Relaxed structures: ScNbSi

Films of ScNbSi with (100) faces were cut to different thicknesses. Each has the bulk's composition, and bare surfaces. Indices refer to the conventional cell of the ordered crystal (P4/nmm). The in-plane lattice was held at the bulk's, and all atoms relaxed.

The (100) surface of ScNbSi (P4/nmm), 3.8 Å film, relaxed in r2SCAN (VASP):
6
Lattice="3.8952 0 0 0 7.3491 0 0 0 14.9244" pbc="T T F"
Nb 0 7.177 6.538
Sc 1.948 2.633 6.565
Si 1.948 5.45 6.75
Si 0 1.899 8.175
Nb 1.948 0.172 8.386
Sc 0 4.716 8.359

The (100) surface of ScNbSi (P4/nmm), 3.8 Å film, relaxed in PBEsol (GPAW):
6
Lattice="3.8492 0 0 0 7.3072 0 0 0 14.9244" pbc="T T F"
Nb 0 7.159 6.538
Sc 1.925 2.617 6.581
Si 1.925 5.418 6.726
Si 0 1.89 8.198
Sc 0 4.69 8.343
Nb 1.925 0.148 8.386

The (100) surface of ScNbSi (P4/nmm), 5.8 Å film, relaxed in r2SCAN (VASP):
9
Lattice="3.8952 0 0 0 7.3491 0 0 0 16.8488" pbc="T T F"
Nb 0 7.311 6.502
Sc 1.948 2.583 6.626
Si 1.948 5.478 6.581
Nb 1.948 0.026 8.424
Si 0 1.893 8.424
Sc 0 4.776 8.424
Sc 1.948 2.583 10.223
Si 1.948 5.478 10.268
Nb 0 7.311 10.347

The (100) surface of ScNbSi (P4/nmm), 5.8 Å film, relaxed in PBEsol (GPAW):
9
Lattice="3.8492 0 0 0 7.3072 0 0 0 16.8488" pbc="T T F"
Nb 0 7.277 6.525
Sc 1.925 2.575 6.647
Si 1.925 5.439 6.594
Nb 1.925 0.025 8.424
Si 0 1.891 8.424
Sc 0 4.727 8.424
Sc 1.925 2.575 10.202
Si 1.925 5.439 10.255
Nb 0 7.277 10.323

The (100) surface of ScNbSi (P4/nmm), 7.7 Å film, relaxed in r2SCAN (VASP):
12
Lattice="3.8952 0 0 0 7.3491 0 0 0 18.7732" pbc="T T F"
Nb 0 7.179 6.537
Sc 1.948 2.57 6.603
Si 1.948 5.407 6.601
Nb 1.948 0.021 8.42
Si 0 1.869 8.354
Sc 0 4.742 8.447
Sc 1.948 2.607 10.326
Si 1.948 5.48 10.419
Nb 0 7.328 10.353
Nb 1.948 0.17 12.236
Si 0 1.943 12.172
Sc 0 4.779 12.17

The (100) surface of ScNbSi (P4/nmm), 7.7 Å film, relaxed in PBEsol (GPAW):
12
Lattice="3.8492 0 0 0 7.3072 0 0 0 18.7732" pbc="T T F"
Sc 1.925 2.577 6.644
Si 1.925 5.389 6.633
Nb 0 7.172 6.564
Nb 1.925 0.033 8.431
Si 0 1.881 8.378
Sc 0 4.707 8.458
Sc 1.925 2.601 10.315
Nb 0 7.274 10.342
Si 1.925 5.427 10.395
Si 0 1.919 12.14
Sc 0 4.73 12.13
Nb 1.925 0.135 12.209

The (100) surface of ScNbSi (P4/nmm), 9.6 Å film, relaxed in r2SCAN (VASP):
15
Lattice="3.8952 0 0 0 7.3491 0 0 0 20.6977" pbc="T T F"
Nb 0 7.246 6.519
Sc 1.948 2.593 6.581
Si 1.948 5.455 6.581
Nb 1.948 0.033 8.42
Si 0 1.921 8.37
Sc 0 4.759 8.43
Nb 0 0.023 10.349
Sc 1.948 2.617 10.349
Si 1.948 5.483 10.349
Nb 1.948 0.033 12.277
Si 0 1.921 12.328
Sc 0 4.759 12.268
Sc 1.948 2.593 14.116
Si 1.948 5.455 14.117
Nb 0 7.246 14.179

The (100) surface of ScNbSi (P4/nmm), 9.6 Å film, relaxed in PBEsol (GPAW):
15
Lattice="3.8492 0 0 0 7.3072 0 0 0 20.6977" pbc="T T F"
Sc 1.925 2.589 6.638
Si 1.925 5.427 6.616
Nb 0 7.233 6.553
Nb 1.925 0.027 8.438
Si 0 1.913 8.404
Sc 0 4.712 8.451
Nb 0 0.01 10.349
Sc 1.925 2.599 10.349
Si 1.925 5.427 10.349
Sc 0 4.712 12.247
Nb 1.925 0.027 12.26
Si 0 1.913 12.294
Sc 1.925 2.589 14.06
Si 1.925 5.427 14.081
Nb 0 7.233 14.145
